Pb10S9Se (C2/m)

The starting structure is that of Pb5SeTe4 (I4/mmm), with half of the Se replaced by S and Te replaced by S in one ordered arrangement.

VASP relaxed the cell in r2SCAN, with PBE PAW potentials (S, Se, Pb_d), a 450 eV cutoff, Gaussian smearing of 0.02 eV. That geometry also served for the hybrid HSE06 (VASP). A copy was also relaxed with PBEsol (VASP).

Computing times, on virtual CPUs of a shared Intel Xeon server
Method | k-points | One run
r2SCAN (VASP) | 5×3×5 | not given
r2SCAN (GPAW) | 5×3×5 | 72 min on 8 CPUs
PBEsol (VASP) | 5×3×5 | not given
r2SCAN+rVV10 (VASP) | 5×3×5 | not given
HSE06 (VASP) | 3×2×3 | not given
One run is the wall time to compute the 20-atom cell from scratch, at fixed geometry with those k-points, plus any analysis of its bands, orbitals and charges, which differs between methods.

Spin-orbit coupling is left out of the properties listed below, though the crystal holds Pb. The formation energy's elemental references include the S8 molecule.

Property | r2SCAN | HSE06 | PBEsol
Band gap (eV) | 0.69 | 0.90 | 0.18
Formation energy (eV/atom) | −0.676 | n/a | −0.551
Volume per atom (Å³) | 26.93 | n/a | 25.96

In r2SCAN the gap is direct; the valence edge is mainly S p and Pb s; the conduction edge is mainly Pb p and S s.

At 0 K, the machine-learned potential PET-OMAD-S finds no imaginary vibration in a supercell of 40 atoms.

data_Pb10S9Se
_symmetry_space_group_name_H-M 'C2/m'
_symmetry_Int_Tables_number 12
_cell_length_a 30.287
_cell_length_b 4.238
_cell_length_c 8.476
_cell_angle_alpha 90
_cell_angle_beta 98.05
_cell_angle_gamma 90
loop_
_atom_site_label
_atom_site_fract_x
_atom_site_fract_y
_atom_site_fract_z
S1 0 0.5 0.5
S2 0.1007 0 0.3005
S3 0.3002 0 0.4002
S4 0.1002 0 0.7996
S5 0.7009 0 0.1006
Se1 0 0.5 0
Pb1 0.1999 0 0.3504
Pb2 0.3994 0 0.4496
Pb3 0.0001 0 0.7429
Pb4 0.8 0 0.1504
Pb5 0.6018 0 0.0509